Relaxed structures: KMnF3

Films of KMnF3 were cut with (001) or (100) faces. Each has the bulk's composition, and bare surfaces. The in-plane lattice was held at the bulk's, and all atoms relaxed.

KMnF3 (P21/m), spin-polarized, not the ground state, relaxed in PBEsol:
{"group": "P2_1/m", "cell": {"a": 5.884, "b": 8.343, "c": 5.896, "beta": 90.09}, "sites": [["F", "2e", 0.0011, 0.25, 0.9586], ["F", "2e", 0.4905, 0.75, 0.4587], ["F", "4f", 0.2249, 0.0233, 0.2752], ["F", "4f", 0.2753, 0.5192, 0.7753], ["K", "2e", 0.015, 0.75, 0.5012], ["K", "2e", 0.4854, 0.25, 0.0025], ["Mn", "2a", 0, 0, 0], ["Mn", "2d", 0.5, 0, 0.5]]}

The (001) surface of KMnF3 (P21/m), 8.8 Å film, spin-polarized, not the ground state, relaxed in PBEsol:
30
Lattice="5.8841 0 0 0 8.3428 0 0 0 21.5424" pbc="T T F"
F 1.34 0.012 6.829
F 1.34 4.16 6.829
K 0.097 2.086 7.74
K 0.108 6.257 7.701
Mn 2.913 4.175 7.946
F 3.175 6.257 7.885
Mn 2.913 8.339 7.946
F 3.163 2.086 7.952
F 4.711 4.191 8.962
F 4.711 8.324 8.962
F 1.757 4.21 9.666
F 1.757 8.304 9.666
F 0.025 2.086 10.717
Mn 5.873 0 10.771
K 2.89 2.086 10.772
Mn 5.873 4.171 10.771
K 2.971 6.257 10.771
F 5.836 6.257 10.825
F 4.104 0.038 11.876
F 4.104 4.133 11.876
F 1.151 0.019 12.581
F 1.151 4.152 12.581
Mn 2.949 0.003 13.596
Mn 2.949 4.168 13.596
F 2.698 6.257 13.59
F 2.686 2.086 13.658
K 5.754 2.086 13.841
K 5.764 6.257 13.802
F 4.522 4.183 14.713
F 4.522 8.331 14.713

The (100) surface of KMnF3 (P21/m), 8.8 Å film, spin-polarized, not the ground state, relaxed in PBEsol:
30
Lattice="8.3428 0 0 0 5.8963 0 0 0 21.5222" pbc="T T F"
F 0.012 4.529 6.824
F 4.16 4.529 6.824
K 2.086 5.776 7.733
K 6.257 5.765 7.693
F 2.086 2.705 7.948
F 6.257 2.69 7.877
Mn 4.175 2.955 7.94
Mn 8.339 2.955 7.94
F 4.191 1.153 8.952
F 8.323 1.153 8.952
F 4.213 4.114 9.659
F 8.302 4.114 9.659
F 2.086 5.845 10.704
F 6.257 0.028 10.818
K 6.257 2.893 10.76
K 2.086 2.981 10.762
Mn 0 5.885 10.761
Mn 4.171 5.885 10.761
F 0.041 1.76 11.863
F 4.13 1.76 11.863
F 0.02 4.72 12.57
F 4.152 4.72 12.57
Mn 0.004 2.919 13.582
Mn 4.168 2.919 13.582
F 2.086 3.183 13.645
F 6.257 3.169 13.575
K 2.086 0.108 13.829
K 6.257 0.098 13.789
F 4.183 1.345 14.698
F 8.331 1.345 14.698
